Relaxed structures: Sr3Al2P4

The amount of Ti in Sr3Al2P4 was varied, by putting it in place of one Al atom in cells of 36 and 18 atoms. In each cell the atoms and the lattice relaxed.

Ti substituting for Al in Sr3Al2P4 (C2/c), 12.5% Ti, spin-polarized, relaxed in r2SCAN:
36
Lattice="-0.0084 -10.202 0.007 6.4399 5.1017 6.6836 -6.7542 5.091 6.719" pbc="T T T"
Sr -0.019 0.978 1.674
Al 2.622 -1.27 2.788
P -2.183 -0.815 2.831
Sr -1.701 -3.779 3.075
P -1.645 -6.934 3.196
P 1.468 -3.296 3.498
Sr 1.519 -6.446 3.629
P 2.063 0.795 3.883
Al -2.796 1.242 3.893
Sr -0.092 -1.005 5.033
P 4.309 -4.299 6.166
Al -4.045 -3.855 6.173
P -2.263 0.787 6.17
Ti 2.571 1.332 6.189
Sr 4.836 -1.352 6.402
Sr -1.771 3.758 6.389
P -1.725 -3.292 6.536
P 4.922 1.823 6.528
P -5.202 -1.826 6.873
P 1.371 3.351 6.901
Sr 1.429 -3.739 7.03
Sr -5.124 1.326 7.011
Al -2.88 -1.268 7.24
P 1.94 -0.78 7.244
Al 3.719 3.861 7.239
P -4.63 4.284 7.224
Sr -0.253 0.988 8.411
Al 2.473 -1.274 9.516
P -2.366 -0.822 9.531
Sr -1.843 6.414 9.715
P -1.81 3.267 9.901
P 1.319 6.902 10.225
Sr 1.372 3.762 10.346
P 1.865 0.789 10.58
Al -2.976 1.238 10.603
Sr -0.281 -1.013 11.731

Ti substituting for Al in Sr3Al2P4 (C2/c), 12.5% Ti, spin-polarized, relaxed in PBEsol:
36
Lattice="-0.0087 -10.1208 0.0168 6.4048 5.0549 6.6069 -6.6737 5.0437 6.6002" pbc="T T T"
Sr -0.012 0.958 1.657
Al 2.605 -1.267 2.765
P -2.152 -0.835 2.805
Sr -1.68 -3.761 3.044
P -1.598 -6.871 3.142
P 1.444 -3.279 3.476
Sr 1.517 -6.384 3.572
P 2.049 0.813 3.842
Al -2.763 1.235 3.825
Sr -0.081 -0.991 4.964
P 4.299 -4.255 6.124
Al -3.992 -3.826 6.081
P -2.222 0.793 6.094
Ti 2.574 1.318 6.111
Sr 4.829 -1.346 6.339
Sr -1.731 3.727 6.298
P -1.667 -3.285 6.427
P 4.906 1.777 6.431
P -5.157 -1.809 6.784
P 1.366 3.307 6.794
Sr 1.439 -3.717 6.932
Sr -5.061 1.3 6.894
Al -2.83 -1.273 7.134
P 1.956 -0.773 7.118
Al 3.708 3.81 7.143
P -4.575 4.225 7.09
Sr -0.227 0.967 8.289
Al 2.484 -1.279 9.39
P -2.303 -0.843 9.415
Sr -1.793 6.347 9.577
P -1.742 3.245 9.745
P 1.315 6.832 10.082
Sr 1.386 3.731 10.208
P 1.865 0.791 10.418
Al -2.913 1.225 10.449
Sr -0.242 -1.011 11.569

Ti substituting for Al in Sr3Al2P4 (C2/c), 25% Ti, spin-polarized, relaxed in r2SCAN:
18
Lattice="0.1793 0.0122 -6.7192 -6.6035 -5.1245 0.0447 -6.5856 5.1017 0.0262" pbc="T T T"
P -4.893 -1.746 -6.494
Sr -4.797 1.372 -6.369
Al -2.544 -1.236 -6.165
P -10.89 -0.788 -6.129
Sr -6.497 -4.145 -4.965
Al -10.401 -1.3 -3.853
P -2.024 -0.82 -3.879
Sr -8.118 1.306 -3.656
P -8.076 -1.858 -3.476
P -4.956 1.803 -3.17
Sr -4.9 -1.35 -3.052
P -10.963 0.775 -2.755
Al -2.641 1.241 -2.812
Sr -6.51 4.098 -1.652
P -2.112 0.789 -0.532
Ti -10.458 1.319 -0.454
Sr -8.194 -1.375 -0.276
P -8.111 1.819 -0.145

Ti substituting for Al in Sr3Al2P4 (C2/c), 25% Ti, spin-polarized, relaxed in PBEsol:
18
Lattice="0.1657 0.0258 -6.6229 -6.5362 -5.079 0.0428 -6.5201 5.0583 0.0039" pbc="T T T"
P -4.874 -1.728 -6.41
Sr -4.759 1.372 -6.292
Al -2.526 -1.225 -6.085
P -10.772 -0.754 -6.077
Sr -6.439 -4.106 -4.898
Al -10.309 -1.283 -3.802
P -2.005 -0.825 -3.81
Sr -8.054 1.292 -3.613
P -7.981 -1.82 -3.451
P -4.938 1.793 -3.126
Sr -4.862 -1.314 -3.029
Al -2.619 1.245 -2.785
P -10.877 0.801 -2.718
Sr -6.458 4.072 -1.647
P -2.089 0.797 -0.514
Ti -10.344 1.314 -0.456
Sr -8.095 -1.361 -0.287
P -8.014 1.778 -0.185
